Relaxed structures: WSi2

In WSi2, every Si atom was replaced by Ge or As. Each began in the structure of WSi2, and the atoms and the lattice relaxed within its symmetry.

WAs2 (I4/mmm), unstable to distortion according to a learned potential, relaxed in PBEsol (Quantum ESPRESSO):
{"group": "I4/mmm", "cell": {"a": 3.096, "c": 11.051}, "sites": [["As", "4e", 0, 0, 0.3643], ["W", "2a", 0, 0, 0]]}

WAs2 (I4/mmm), held on the lattice of WSi2, relaxed in PBEsol (Quantum ESPRESSO):
{"group": "I4/mmm", "cell": {"a": 3.202, "c": 7.814}, "sites": [["As", "4e", 0, 0, 0.3335], ["W", "2a", 0, 0, 0]]}
